SrAuBi2 (P4/nmm)

The starting structure is a calculated one from the Alexandria database (agm002320965).

Method
Our DFT code relaxed the cell in r2SCAN, with our DFT code's soft PAW datasets, plane waves to 500 eV, Gaussian smearing of 0.1 eV. That geometry also served for the hybrid HSE06 (our DFT code). A copy was also relaxed with PBEsol (our DFT code) and the machine-learned potential MACE-MPA-0.

Computing times, on virtual CPUs of a shared AMD EPYC server
Method | k-points | One run
r2SCAN (our DFT code) | 8×8×4 | 1.7 min on 1 CPU
r2SCAN (VASP) | 8×8×4 | not given
PBEsol (our DFT code) | 8×8×4 | 57 s on 1 CPU
r2SCAN+SOC (our DFT code) | 8×8×4 | 2.7 min on 2 CPUs
HSE06 (our DFT code) | 8×8×4 | 1.8 min on 8 CPUs
MACE-MPA-0 | n/a | under 1 s on 1 CPU
One run is the wall time to compute the 8-atom cell from scratch, at fixed geometry with those k-points, plus any analysis of its bands, orbitals and charges, which differs between methods.

HSE06 tends to make a metal's bands too wide and its moments too large, so a GGA is often nearer to measurement. The density of states is a broadened average over interpolated bands, and can be 20% or more from the value at the Fermi level itself.

Structure
Tetragonal, P4/nmm (No. 129, origin choice 1), with a = 4.777 Å, c = 10.254 Å
Sr 2c (1/2, 0, 0.2363)
Au 2a (0, 0, 0)
Bi 2b (0, 0, 1/2), 2c (0, 1/2, 0.1646)

Properties
Property | r2SCAN | HSE06 | PBEsol | MACE-MPA-0
Formation energy (eV/atom) | −0.532 | n/a | −0.511 | −0.519
Volume per atom (Å³) | 29.25 | n/a | 27.76 | 29.75
Bulk modulus (GPa) | n/a | n/a | 46 | n/a
Density of states at E_F (states/eV per atom) | 0.52 | 0.44 | 0.53 | n/a
Highest phonon at Γ (cm⁻¹) | n/a | n/a | 131 | 117

It has no band gap in r2SCAN, and the states at the Fermi level are mainly Bi p. It has none in HSE06 either.

Stability
At 0 K, PBEsol finds no imaginary vibration at the zone centre, though MACE-MPA-0 finds it unstable, with imaginary vibration at the zone centre (down to 39i cm⁻¹).